Relaxed structures: TiNiSn

Hydrostatic pressure was applied to TiNiSn. The atoms and the lattice relaxed at each pressure.

TiNiSn (F-43m), relaxed in r2SCAN (VASP):
{"group": "F-43m", "cell": {"a": 5.908}, "sites": [["Ni", "4c", 0.25, 0.25, 0.25], ["Sn", "4b", 0, 0, 0.5], ["Ti", "4a", 0, 0, 0]]}

TiNiSn (F-43m), relaxed in MS2 (GPAW):
{"group": "F-43m", "cell": {"a": 5.876}, "sites": [["Ni", "4c", 0.25, 0.25, 0.25], ["Sn", "4b", 0, 0, 0.5], ["Ti", "4a", 0, 0, 0]]}

TiNiSn (F-43m), at 2.5 GPa, relaxed in r2SCAN (VASP):
{"group": "F-43m", "cell": {"a": 5.873}, "sites": [["Ni", "4c", 0.25, 0.25, 0.25], ["Sn", "4b", 0, 0, 0.5], ["Ti", "4a", 0, 0, 0]]}

TiNiSn (F-43m), at 2.5 GPa, relaxed in PBEsol (Quantum ESPRESSO):
{"group": "F-43m", "cell": {"a": 5.836}, "sites": [["Ni", "4c", 0.25, 0.25, 0.25], ["Sn", "4b", 0, 0, 0.5], ["Ti", "4a", 0, 0, 0]]}

TiNiSn (F-43m), at 2.5 GPa, relaxed in PBE (GPAW):
{"group": "F-43m", "cell": {"a": 5.904}, "sites": [["Ni", "4c", 0.25, 0.25, 0.25], ["Sn", "4b", 0, 0, 0.5], ["Ti", "4a", 0, 0, 0]]}

TiNiSn (F-43m), at 2.5 GPa, relaxed in MS2 (GPAW):
{"group": "F-43m", "cell": {"a": 5.843}, "sites": [["Ni", "4c", 0.25, 0.25, 0.25], ["Sn", "4b", 0, 0, 0.5], ["Ti", "4a", 0, 0, 0]]}

TiNiSn (F-43m), at 5 GPa, relaxed in r2SCAN (VASP):
{"group": "F-43m", "cell": {"a": 5.842}, "sites": [["Ni", "4c", 0.25, 0.25, 0.25], ["Sn", "4b", 0, 0, 0.5], ["Ti", "4a", 0, 0, 0]]}

TiNiSn (F-43m), at 5 GPa, relaxed in PBEsol (Quantum ESPRESSO):
{"group": "F-43m", "cell": {"a": 5.804}, "sites": [["Ni", "4c", 0.25, 0.25, 0.25], ["Sn", "4b", 0, 0, 0.5], ["Ti", "4a", 0, 0, 0]]}

TiNiSn (F-43m), at 5 GPa, relaxed in PBE (GPAW):
{"group": "F-43m", "cell": {"a": 5.87}, "sites": [["Ni", "4c", 0.25, 0.25, 0.25], ["Sn", "4b", 0, 0, 0.5], ["Ti", "4a", 0, 0, 0]]}

TiNiSn (F-43m), at 5 GPa, relaxed in MS2 (GPAW):
{"group": "F-43m", "cell": {"a": 5.812}, "sites": [["Ni", "4c", 0.25, 0.25, 0.25], ["Sn", "4b", 0, 0, 0.5], ["Ti", "4a", 0, 0, 0]]}

TiNiSn (F-43m), at 7.5 GPa, relaxed in r2SCAN (VASP):
{"group": "F-43m", "cell": {"a": 5.812}, "sites": [["Ni", "4c", 0.25, 0.25, 0.25], ["Sn", "4b", 0, 0, 0.5], ["Ti", "4a", 0, 0, 0]]}

TiNiSn (F-43m), at 7.5 GPa, relaxed in PBEsol (Quantum ESPRESSO):
{"group": "F-43m", "cell": {"a": 5.775}, "sites": [["Ni", "4c", 0.25, 0.25, 0.25], ["Sn", "4b", 0, 0, 0.5], ["Ti", "4a", 0, 0, 0]]}

TiNiSn (F-43m), at 7.5 GPa, relaxed in PBE (GPAW):
{"group": "F-43m", "cell": {"a": 5.838}, "sites": [["Ni", "4c", 0.25, 0.25, 0.25], ["Sn", "4b", 0, 0, 0.5], ["Ti", "4a", 0, 0, 0]]}

TiNiSn (F-43m), at 7.5 GPa, relaxed in MS2 (GPAW):
{"group": "F-43m", "cell": {"a": 5.784}, "sites": [["Ni", "4c", 0.25, 0.25, 0.25], ["Sn", "4b", 0, 0, 0.5], ["Ti", "4a", 0, 0, 0]]}
